Crystal record: Cd4MgHgZn2Te8 (Imm2)

This crystal was built from Cd2HgZnTe4 (Amm2; itself made from CdTe by substitution) by replacing 50% of the Hg by Mg in an ordered pattern.

Structure relaxed by HSE06 in the program VASP. Relaxed separately: r2SCAN (VASP) and the machine-learned potential PET-OMAD-S+D3(BJ).

Computing times, on virtual CPUs of a shared Intel Xeon server
Method | k-points | One run
HSE06 (VASP) | 2×2×2 | 8 min on 16 CPUs
r2SCAN (VASP) | 4×4×4 | 4.5 min on 16 CPUs
MN12-SX (VASP) | 2×2×2 | 6.9 min on 16 CPUs
PET-OMAD-S+D3(BJ) | n/a | under 1 s on 1 CPU
One run is the wall time to compute the 16-atom cell from scratch, at fixed geometry with those k-points, plus any analysis of its bands, orbitals and charges, which differs between methods. Semilocal runs correct the energies, forces and stresses of HSE06 (VASP) for a coarse k-mesh, and a single run's time leaves them out.

Spin-orbit coupling is left out of the properties listed below, though the crystal holds Hg and Te. The HSE06 k-mesh is coarse, which can put its gap about 0.05 eV off.

{"space_group": "Imm2 (No. 44)", "abc_angstrom": [9.092, 9.119, 12.914], "angles": [90, 90, 90], "sites": [["Zn", "2a", 0, 0, 0.0006], ["Zn", "2b", 0.5, 0, 0.0002], ["Cd", "8e", 0.2491, 0.2482, 0.2499], ["Te", "4d", 0, 0.2574, 0.3816], ["Te", "4d", 0, 0.2398, 0.8799], ["Te", "4c", 0.2461, 0, 0.6238], ["Te", "4c", 0.2499, 0, 0.1158], ["Mg", "2a", 0, 0, 0.4983], ["Hg", "2b", 0.5, 0, 0.4989]]}

Property | Method and value
Band gap (eV) | HSE06 gives 1.49, r2SCAN gives 1.08
Formation energy (eV/atom) | HSE06 gives −0.599, r2SCAN gives −0.566, PET-OMAD-S+D3(BJ) gives −0.301
Volume per atom (Å³) | HSE06 gives 33.46, r2SCAN gives 33.34, PET-OMAD-S+D3(BJ) gives 31.31
Bulk modulus (GPa) | PET-OMAD-S+D3(BJ) gives 45

In HSE06 the gap is direct in this ordered cell; the valence edge is mainly Te p. PBEsol in the program VASP disagrees on the band gap, giving 0.62 eV. Local-orbital PBEsol in the program SIESTA disagrees on the band gap, giving 0.69 eV.

At 0 K, PET-OMAD-S+D3(BJ) finds no imaginary vibration at the zone centre.